Relaxed structures: Pt5Cu

Films of Pt5Cu with (110) faces were cut to different thicknesses. Each has the bulk's composition, and bare surfaces. Indices refer to the conventional cell of the ordered crystal (C2/m). On the cubic axes of the simpler crystal in which Cu and Pt aren't told apart, (110) is of the type {331}. The in-plane lattice was held at the bulk's, and all atoms relaxed.

The (110) surface of Pt5Cu (C2/m), 5.3 Å film, relaxed in r2SCAN:
12
Lattice="5.4842 0.0003 0 -1.3585 6.0079 0 0 0 17.4762" pbc="T T F"
Pt 0.063 4.531 6.647
Pt 2.773 4.481 6.661
Pt 0.013 0.574 7.424
Cu 2.774 0.581 7.452
Pt 1.417 2.733 8.04
Pt 4.122 2.715 8.095
Pt 0.004 5.197 9.382
Pt 2.709 5.18 9.436
Cu 2.711 1.324 10.024
Pt -0.013 1.331 10.052
Pt 1.353 3.432 10.815
Pt 4.062 3.381 10.829

The (110) surface of Pt5Cu (C2/m), 5.3 Å film, relaxed in PBEsol:
12
Lattice="5.462 0 0 -1.3533 5.9659 0 0 0 17.4762" pbc="T T F"
Pt 0.053 4.517 6.647
Pt 2.745 4.479 6.665
Pt 0.008 0.597 7.434
Cu 2.751 0.603 7.472
Pt 4.101 2.737 8.116
Pt 1.399 2.751 8.077
Pt 0.007 5.12 9.36
Pt 2.71 5.106 9.399
Pt -0.008 1.294 10.042
Cu 2.711 1.288 10.004
Pt 4.056 3.34 10.829
Pt 1.364 3.378 10.812

The (110) surface of Pt5Cu (C2/m), 8.0 Å film, relaxed in r2SCAN:
18
Lattice="5.4842 0.0003 0 -1.3585 6.0079 0 0 0 20.1454" pbc="T T F"
Pt 0.028 4.574 6.642
Pt 2.727 4.536 6.651
Pt -0.008 0.679 7.354
Cu 2.742 0.681 7.424
Pt 1.379 2.781 8.211
Pt 4.094 2.76 8.205
Pt 0.035 5.129 9.223
Pt 2.739 5.088 9.226
Pt 0 1.27 10.073
Cu 2.742 1.27 10.073
Pt 4.09 3.419 10.923
Pt 1.387 3.459 10.919
Pt 0.032 5.787 11.94
Pt 2.746 5.767 11.934
Cu 2.742 1.859 12.722
Pt 0.008 1.86 12.791
Pt 1.399 4.011 13.494
Pt 4.098 3.974 13.503

The (110) surface of Pt5Cu (C2/m), 8.0 Å film, relaxed in PBEsol:
18
Lattice="5.462 0 0 -1.3533 5.9659 0 0 0 20.1454" pbc="T T F"
Pt 0.027 4.527 6.653
Pt 2.715 4.498 6.658
Pt -0.006 0.662 7.387
Cu 2.732 0.667 7.451
Pt 1.376 2.768 8.217
Pt 4.079 2.75 8.213
Pt 0.034 5.086 9.23
Pt 2.728 5.051 9.233
Pt 0 1.261 10.073
Cu 2.731 1.261 10.073
Pt 1.381 3.437 10.912
Pt 4.074 3.402 10.915
Pt 0.03 5.737 11.932
Pt 2.733 5.719 11.928
Cu 2.73 1.854 12.695
Pt 0.006 1.859 12.758
Pt 1.394 3.989 13.487
Pt 4.082 3.96 13.493

The (110) surface of Pt5Cu (C2/m), 10.7 Å film, relaxed in r2SCAN:
24
Lattice="5.4842 0.0003 0 -1.3585 6.0079 0 0 0 22.8145" pbc="T T F"
Pt 0.023 4.605 6.647
Pt 2.731 4.571 6.659
Pt -0.005 0.712 7.339
Cu 2.737 0.704 7.418
Pt 1.378 2.805 8.201
Pt 4.092 2.779 8.189
Pt 0.024 5.111 9.227
Pt 2.732 5.071 9.225
Pt -0.004 1.306 10.034
Cu 2.741 1.302 10.036
Pt 1.385 3.448 11.004
Pt 4.086 3.4 10.997
Pt 2.74 5.734 11.81
Pt 0.04 5.782 11.817
Pt 0.004 1.868 12.781
Cu 2.743 1.872 12.778
Pt 1.394 4.111 13.59
Pt 4.102 4.071 13.587
Pt 1.393 0.395 14.626
Pt 4.106 0.369 14.613
Cu 2.747 2.47 15.397
Pt 0.005 2.462 15.476
Pt 1.395 4.612 16.156
Pt 4.102 4.577 16.168

The (110) surface of Pt5Cu (C2/m), 10.7 Å film, relaxed in PBEsol:
24
Lattice="5.462 0 0 -1.3533 5.9659 0 0 0 22.8145" pbc="T T F"
Pt 0.027 4.547 6.661
Pt 2.721 4.52 6.672
Pt 0 0.683 7.382
Cu 2.729 0.681 7.455
Pt 1.377 2.785 8.221
Pt 4.08 2.761 8.209
Pt 2.722 5.034 9.238
Pt 0.024 5.065 9.241
Pt -0.001 1.29 10.049
Cu 2.732 1.286 10.048
Pt 1.382 3.423 10.994
Pt 4.071 3.383 10.988
Pt 0.038 5.735 11.827
Pt 2.726 5.695 11.821
Pt 0.001 1.862 12.765
Cu 2.73 1.865 12.767
Pt 1.387 4.083 13.576
Pt 4.084 4.053 13.574
Pt 1.382 0.391 14.605
Pt 4.085 0.367 14.594
Pt 0 2.468 15.432
Cu 2.733 2.471 15.36
Pt 1.387 4.598 16.143
Pt 4.082 4.571 16.153
